Relaxed structures: CsHF

One point defect at a time was put into CsHF: H vacancy; F vacancy; Cs vacancy. The perfect cell has 24 atoms. Its lattice was held, and the atoms relaxed.

CsHF (C2/m), relaxed in PBEsol:
{"group": "C2/m", "cell": {"a": 5.834, "b": 5.834, "c": 8.523, "beta": 109.21}, "sites": [["Cs", "4i", 0.1576, 0, 0.3078], ["F", "4i", 0.1721, 0.5, 0.3377], ["H", "4i", 0.025, 0.5, 0.048]]}

CsHF (C2/m), relaxed in r2SCAN:
{"group": "C2/m", "cell": {"a": 5.888, "b": 5.887, "c": 8.607, "beta": 109.2}, "sites": [["Cs", "4i", 0.1572, 0, 0.3071], ["F", "4i", 0.1722, 0.5, 0.3381], ["H", "4i", 0.0242, 0.5, 0.0463]]}

A neutral H vacancy in CsHF (C2/m), 24-atom cell, spin-polarized, relaxed in PBEsol:
23
Lattice="5.8341 5.8339 -0.0163 -5.8341 5.8339 0.0163 3.0529 0 8.04" pbc="T T T"
H 2.913 5.834 0.007
H 0.109 2.915 0.404
H -2.958 5.834 0.39
H 0.109 8.752 0.404
F 2.869 5.834 1.152
Cs 5.983 5.834 1.947
Cs 3.027 2.992 2.529
Cs 0.055 5.834 2.519
Cs 3.027 8.676 2.529
F 0.128 2.905 2.681
F -2.858 5.834 2.72
F 0.128 8.763 2.681
F 2.908 2.925 5.403
F 0.049 5.834 5.365
F 2.908 8.742 5.403
Cs 0.01 2.837 5.551
Cs -2.855 5.834 5.566
Cs 0.01 8.831 5.551
Cs 2.867 5.834 6.123
F 6.011 5.834 6.903
H 3.104 2.888 7.673
H 0.029 5.834 7.66
H 3.104 8.78 7.673

A neutral H vacancy in CsHF (C2/m), 24-atom cell, spin-polarized, relaxed in r2SCAN:
23
Lattice="5.8876 5.8874 -0.0172 -5.8876 5.8874 0.0172 3.0799 0 8.1194" pbc="T T T"
H 2.93 5.887 0.007
H 0.103 2.961 0.391
H -2.95 5.887 0.393
H 0.103 8.813 0.391
F 2.82 5.887 1.139
Cs 6.024 5.887 1.935
Cs 3.056 3.026 2.549
Cs 3.056 8.749 2.549
Cs 0.051 5.887 2.556
F 0.132 2.936 2.701
F -2.896 5.887 2.739
F 0.132 8.839 2.701
F 0.064 5.887 5.428
F 2.929 2.948 5.459
F 2.929 8.827 5.459
Cs 0.006 2.862 5.608
Cs -2.884 5.887 5.614
Cs 0.006 8.912 5.608
Cs 2.915 5.887 6.21
F 6.122 5.887 6.994
H 3.12 2.918 7.76
H 0.058 5.887 7.762
H 3.12 8.856 7.76

A neutral F vacancy in CsHF (C2/m), 24-atom cell, spin-polarized, relaxed in PBEsol:
23
Lattice="5.8341 5.8339 -0.0163 -5.8341 5.8339 0.0163 3.0529 0 8.04" pbc="T T T"
H 2.513 5.834 0.139
H 0.1 3.053 0.334
H 0.1 8.615 0.334
H -2.835 5.834 0.418
H 2.532 5.834 0.919
Cs 5.873 5.834 2.169
Cs 2.986 2.956 2.404
Cs 0.043 5.834 2.409
Cs 2.986 8.712 2.404
F -2.881 5.834 2.613
F 0.073 2.902 2.661
F 0.073 8.766 2.661
F 3.024 5.834 2.903
F 3.03 2.924 5.256
F 0.121 5.834 5.257
F 3.03 8.744 5.256
Cs 0.111 2.984 5.494
Cs -2.729 5.834 5.456
Cs 0.111 8.684 5.494
Cs 2.952 5.834 5.66
H 3.129 3.041 7.601
H 3.129 8.626 7.601
H 0.203 5.834 7.684

A neutral F vacancy in CsHF (C2/m), 24-atom cell, spin-polarized, relaxed in r2SCAN:
23
Lattice="5.8876 5.8874 -0.0172 -5.8876 5.8874 0.0172 3.0799 0 8.1194" pbc="T T T"
H 2.485 5.887 0.152
H 0.12 3.068 0.322
H 0.12 8.707 0.322
H -2.888 5.887 0.376
H 2.518 5.887 0.91
Cs 5.918 5.887 2.187
Cs 3.011 2.988 2.419
Cs 3.011 8.787 2.419
Cs 0.036 5.887 2.459
F -2.922 5.887 2.643
F 0.071 2.925 2.683
F 0.071 8.85 2.683
F 3.052 5.887 2.957
F 3.07 2.951 5.302
F 0.138 5.887 5.333
F 3.07 8.824 5.302
Cs -2.738 5.887 5.511
Cs 0.123 3.013 5.551
Cs 0.123 8.762 5.551
Cs 2.994 5.887 5.746
H 3.178 3.051 7.689
H 0.177 5.887 7.741
H 3.178 8.724 7.689

A neutral Cs vacancy in CsHF (C2/m), 24-atom cell, spin-polarized, relaxed in PBEsol:
23
Lattice="5.8341 5.8339 -0.0163 -5.8341 5.8339 0.0163 3.0529 0 8.04" pbc="T T T"
H 0.01 2.915 0.37
H 0.01 8.753 0.37
H -3.083 5.834 0.531
H 3.018 5.834 1.109
Cs -0.106 5.834 1.785
F 2.978 5.834 2.166
Cs 2.892 2.678 2.326
Cs 2.892 8.99 2.326
F 0.081 3.235 2.652
F 0.081 8.432 2.652
F -2.625 5.834 2.953
F 2.997 2.954 5.183
Cs 2.963 5.834 5.211
F 2.997 8.714 5.183
Cs 0.082 2.999 5.375
Cs 0.082 8.669 5.375
Cs -2.674 5.834 5.704
F 0.223 5.834 5.71
F 5.836 5.834 6.451
H 5.936 5.834 7.51
H 3.048 2.939 7.638
H 3.048 8.729 7.638
H 0.053 5.834 7.801

A neutral Cs vacancy in CsHF (C2/m), 24-atom cell, spin-polarized, relaxed in r2SCAN:
23
Lattice="5.8876 5.8874 -0.0172 -5.8876 5.8874 0.0172 3.0799 0 8.1194" pbc="T T T"
H -2.923 5.887 0.337
H -0.068 2.974 0.385
H -0.068 8.801 0.385
H 3.138 5.887 1.222
Cs 2.877 2.722 2.324
Cs 0.012 5.887 2.267
F 3.174 5.887 2.252
Cs 2.877 9.052 2.324
F -0.011 3.12 2.722
F -0.011 8.654 2.722
F -2.721 5.887 2.875
F 2.993 2.978 5.231
F 2.993 8.797 5.231
F 0.189 5.887 5.334
Cs 3.034 5.887 5.329
Cs 0.059 2.986 5.471
Cs 0.059 8.788 5.471
Cs -2.746 5.887 5.676
F 5.929 5.887 6.567
H 6.013 5.887 7.613
H 0.198 5.887 7.706
H 3.005 3.015 7.753
H 3.005 8.76 7.753
